Relaxed structures: In6Ga

In In6Ga, one In atom in 24 (next to 2 Ga and 10 In) was replaced by Mg, Si or Cd. All runs used one cell of 28 atoms, in which the atoms and the lattice relaxed.

In6Ga (C2/m), relaxed in PBEsol:
{"group": "C2/m", "cell": {"a": 9.978, "b": 4.896, "c": 7.076, "beta": 97.62}, "sites": [["Ga", "2a", 0, 0, 0], ["In", "4i", 0.0636, 0.5, 0.722], ["In", "4i", 0.1429, 0, 0.4183], ["In", "4i", 0.2245, 0.5, 0.1409]]}

In6Ga (C2/m), relaxed in HSE06:
{"group": "C2/m", "cell": {"a": 10.105, "b": 4.967, "c": 7.186, "beta": 97.73}, "sites": [["Ga", "2a", 0, 0, 0], ["In", "4i", 0.0639, 0.5, 0.7215], ["In", "4i", 0.143, 0, 0.4187], ["In", "4i", 0.2241, 0.5, 0.1407]]}

In6Ga (C2/m), relaxed in HISS:
{"group": "C2/m", "cell": {"a": 10.053, "b": 4.948, "c": 7.147, "beta": 97.8}, "sites": [["Ga", "2a", 0, 0, 0], ["In", "4i", 0.0641, 0.5, 0.7211], ["In", "4i", 0.1429, 0, 0.419], ["In", "4i", 0.2238, 0.5, 0.1406]]}

Mg substituting for In (next to 2 Ga and 10 In) in In6Ga (C2/m), 1 in 24, relaxed in PBEsol:
28
Lattice="2.2871 4.8225 -6.8315 2.2871 -4.8225 -6.8315 -9.6799 0 -1.8677" pbc="T T T"
In 1.497 0 -13.276
Mg -1.552 0 -12.804
In -4.661 0 -12.378
In -2.963 -2.371 -10.894
In -2.963 2.371 -10.894
In -6.112 -2.44 -10.464
In -6.112 2.44 -10.464
In 1.907 0 -9.941
In -1.303 0 -9.532
In -4.422 0 -9.084
In 0.461 -2.414 -8.214
In 0.461 2.414 -8.214
Ga -2.562 -2.467 -7.762
Ga -2.562 2.467 -7.762
In -5.563 -2.454 -7.316
In -5.563 2.454 -7.316
Ga 2.26 0 -6.787
In -0.738 0 -6.421
In -3.809 0 -5.993
In -6.943 0 -5.545
In 1.015 -2.422 -5.05
In 1.015 2.422 -5.05
In -2.131 -2.46 -4.649
In -2.131 2.46 -4.649
In -0.405 0 -3.183
In -3.538 0 -2.792
In -6.624 0 -2.283
Ga -0.048 0 -0.014

Mg substituting for In (next to 2 Ga and 10 In) in In6Ga (C2/m), 1 in 24, relaxed in HSE06:
28
Lattice="2.3103 4.89 -6.9508 2.3103 -4.89 -6.9508 -9.7776 0 -1.9" pbc="T T T"
Ga 4.562 0 -13.911
In 1.502 0 -13.518
Mg -1.574 0 -13.026
In -4.705 0 -12.585
In -2.99 -2.398 -11.09
In -2.99 2.398 -11.09
In -6.166 -2.478 -10.647
In -6.166 2.478 -10.647
In 1.935 0 -10.12
In -1.313 0 -9.701
In -4.463 0 -9.231
In 0.47 -2.445 -8.357
In 0.47 2.445 -8.357
Ga -2.589 -2.505 -7.895
Ga -2.589 2.505 -7.895
In -5.625 -2.494 -7.447
In -5.625 2.494 -7.447
Ga 2.284 0 -6.901
In -0.751 0 -6.54
In -3.852 0 -6.095
In -7.011 0 -5.635
In 1.017 -2.455 -5.135
In 1.017 2.455 -5.135
In -2.154 -2.5 -4.726
In -2.154 2.5 -4.726
In -0.407 0 -3.247
In -3.565 0 -2.851
In -6.68 0 -2.319

Mg substituting for In (next to 2 Ga and 10 In) in In6Ga (C2/m), 1 in 24, relaxed in HISS:
28
Lattice="2.3004 4.8736 -6.9167 2.3004 -4.8736 -6.9167 -9.722 0 -1.8862" pbc="T T T"
Ga 4.547 0 -13.839
In 1.508 0 -13.452
Mg -1.56 0 -12.961
In -4.685 0 -12.517
In -2.965 -2.386 -11.034
In -2.965 2.386 -11.034
In -6.125 -2.474 -10.591
In -6.125 2.474 -10.591
In 1.926 0 -10.068
In -1.301 0 -9.646
In -4.441 0 -9.182
In 0.47 -2.437 -8.315
In 0.47 2.437 -8.315
Ga -2.566 -2.499 -7.857
Ga -2.566 2.499 -7.857
In -5.594 -2.488 -7.406
In -5.594 2.488 -7.406
Ga 2.277 0 -6.869
In -0.747 0 -6.505
In -3.83 0 -6.065
In -6.968 0 -5.599
In 1.01 -2.439 -5.107
In 1.01 2.439 -5.107
In -2.137 -2.492 -4.703
In -2.137 2.492 -4.703
In -0.406 0 -3.229
In -3.541 0 -2.84
In -6.641 0 -2.308

Si substituting for In (next to 2 Ga and 10 In) in In6Ga (C2/m), 1 in 24, relaxed in PBEsol:
28
Lattice="2.6441 4.2273 -7.2922 2.6441 -4.2273 -7.2922 -10.3632 0 -1.7157" pbc="T T T"
Ga -5.088 0 -16.255
In 2.007 0 -14.201
Si -1.068 0 -14.032
In -4.877 0 -12.881
In -2.861 -1.957 -11.563
In -2.861 1.957 -11.563
In -6.265 -2.18 -10.838
In -6.265 2.18 -10.838
In 2.314 0 -10.645
In -1.132 0 -9.904
In -4.456 0 -9.375
Ga -7.606 0 -8.88
In 0.893 -2.013 -8.589
In 0.893 2.013 -8.589
Ga -2.561 -2.158 -8.119
Ga -2.561 2.158 -8.119
In -5.836 -2.342 -7.551
In -5.836 2.342 -7.551
In -0.891 0 -6.693
In -4.085 0 -6.205
In -7.354 0 -5.715
In 1.122 -2.068 -5.388
In 1.122 2.068 -5.388
In -2.331 -2.327 -4.863
In -2.331 2.327 -4.863
In -0.442 0 -3.374
In -3.605 0 -2.82
In -6.808 0 -2.401

Si substituting for In (next to 2 Ga and 10 In) in In6Ga (C2/m), 1 in 24, relaxed in HSE06:
28
Lattice="2.7151 4.2997 -7.4342 2.7151 -4.2997 -7.4342 -10.436 0 -1.6746" pbc="T T T"
Ga -4.975 0 -16.492
In 2.172 0 -14.476
Si -0.876 0 -14.407
In -4.85 0 -13.041
In -2.849 -1.995 -11.676
In -2.849 1.995 -11.676
In -6.265 -2.198 -10.96
In -6.265 2.198 -10.96
In 2.383 0 -10.857
In -1.045 0 -10.107
In -4.486 0 -9.443
Ga -7.644 0 -8.94
In 0.968 -2.042 -8.738
In 0.968 2.042 -8.738
Ga -2.498 -2.181 -8.286
Ga -2.498 2.181 -8.286
In -5.802 -2.413 -7.577
In -5.802 2.413 -7.577
In -0.866 0 -6.815
In -4.093 0 -6.248
In -7.389 0 -5.768
In 1.154 -2.108 -5.48
In 1.154 2.108 -5.48
In -2.344 -2.388 -4.975
In -2.344 2.388 -4.975
In -0.408 0 -3.453
In -3.577 0 -2.853
In -6.879 0 -2.426

Si substituting for In (next to 2 Ga and 10 In) in In6Ga (C2/m), 1 in 24, relaxed in HISS:
28
Lattice="2.8765 4.3211 -7.366 2.8765 -4.3211 -7.366 -10.3826 0 -1.4098" pbc="T T T"
Si -0.529 0 -14.209
In 2.488 0 -14.24
In -4.551 0 -12.657
In -2.608 -2.052 -11.342
In -2.608 2.052 -11.342
In 2.616 0 -10.726
In -6.039 -2.196 -10.634
In -6.039 2.196 -10.634
In -0.756 0 -9.99
In -4.286 0 -9.133
Ga -7.401 0 -8.661
In 1.174 -2.05 -8.592
In 1.174 2.05 -8.592
Ga -2.342 -2.175 -8.094
Ga -2.342 2.175 -8.094
In -5.62 -2.443 -7.279
In -5.62 2.443 -7.279
In -0.695 0 -6.737
In -3.925 0 -5.995
In -7.207 0 -5.571
In 1.266 -2.112 -5.378
In 1.266 2.112 -5.378
In -2.238 -2.394 -4.852
In -2.238 2.394 -4.852
In -0.334 0 -3.394
In -3.474 0 -2.685
In -6.867 0 -2.282
Ga -10.335 0 -1.407

Cd substituting for In (next to 2 Ga and 10 In) in In6Ga (C2/m), 1 in 24, relaxed in PBEsol:
28
Lattice="2.3036 4.8288 -6.7889 2.3036 -4.8288 -6.7889 -9.7454 0 -1.8532" pbc="T T T"
In 1.512 0 -13.163
Cd -1.555 0 -12.724
In -4.679 0 -12.326
In -2.996 -2.407 -10.818
In -2.996 2.407 -10.818
In -6.163 -2.437 -10.404
In -6.163 2.437 -10.404
In 1.915 0 -9.877
In -1.298 0 -9.499
In -4.434 0 -9.066
In 0.463 -2.418 -8.152
In 0.463 2.418 -8.152
Ga -2.564 -2.423 -7.718
Ga -2.564 2.423 -7.718
In -5.585 -2.43 -7.265
In -5.585 2.43 -7.265
Ga 2.29 0 -6.764
In -0.723 0 -6.365
In -3.825 0 -5.953
In -7.008 0 -5.518
In 1.03 -2.425 -5.019
In 1.03 2.425 -5.019
In -2.158 -2.455 -4.618
In -2.158 2.455 -4.618
In -0.423 0 -3.148
In -3.582 0 -2.735
In -6.695 0 -2.241
Ga -0.036 0 -0.021

Cd substituting for In (next to 2 Ga and 10 In) in In6Ga (C2/m), 1 in 24, relaxed in HSE06:
28
Lattice="2.3062 4.9169 -6.9853 2.3062 -4.9169 -6.9853 -9.7216 0 -1.8951" pbc="T T T"
In 1.508 0 -13.562
Cd -1.554 0 -13.072
In -4.661 0 -12.656
In -2.968 -2.439 -11.14
In -2.968 2.439 -11.14
In -6.117 -2.477 -10.711
In -6.117 2.477 -10.711
In 1.92 0 -10.172
In -1.269 0 -9.765
In -4.396 0 -9.298
Ga -7.415 0 -8.85
In 0.48 -2.465 -8.365
In 0.48 2.465 -8.365
Ga -2.559 -2.465 -7.931
Ga -2.559 2.465 -7.931
In -5.581 -2.483 -7.494
In -5.581 2.483 -7.494
In -0.725 0 -6.562
In -3.83 0 -6.107
In -6.975 0 -5.663
In 1.015 -2.467 -5.151
In 1.015 2.467 -5.151
In -2.148 -2.493 -4.733
In -2.148 2.493 -4.733
In -0.413 0 -3.246
In -3.561 0 -2.823
In -6.664 0 -2.299
Ga -0.042 0 -0.011

Cd substituting for In (next to 2 Ga and 10 In) in In6Ga (C2/m), 1 in 24, relaxed in HISS:
28
Lattice="2.2952 4.8934 -6.952 2.2952 -4.8934 -6.952 -9.6776 0 -1.8868" pbc="T T T"
In 1.5 0 -13.498
Cd -1.551 0 -13.011
In -4.645 0 -12.598
In -2.953 -2.424 -11.091
In -2.953 2.424 -11.091
In -6.088 -2.47 -10.659
In -6.088 2.47 -10.659
In 1.914 0 -10.122
In -1.262 0 -9.714
In -4.375 0 -9.256
Ga -7.384 0 -8.81
In 0.476 -2.452 -8.325
In 0.476 2.452 -8.325
Ga -2.548 -2.455 -7.894
Ga -2.548 2.455 -7.894
In -5.556 -2.473 -7.46
In -5.556 2.473 -7.46
In -0.727 0 -6.526
In -3.813 0 -6.08
In -6.943 0 -5.635
In 1.008 -2.452 -5.126
In 1.008 2.452 -5.126
In -2.137 -2.485 -4.708
In -2.137 2.485 -4.708
In -0.41 0 -3.232
In -3.541 0 -2.812
In -6.63 0 -2.291
Ga -0.048 0 -0.009
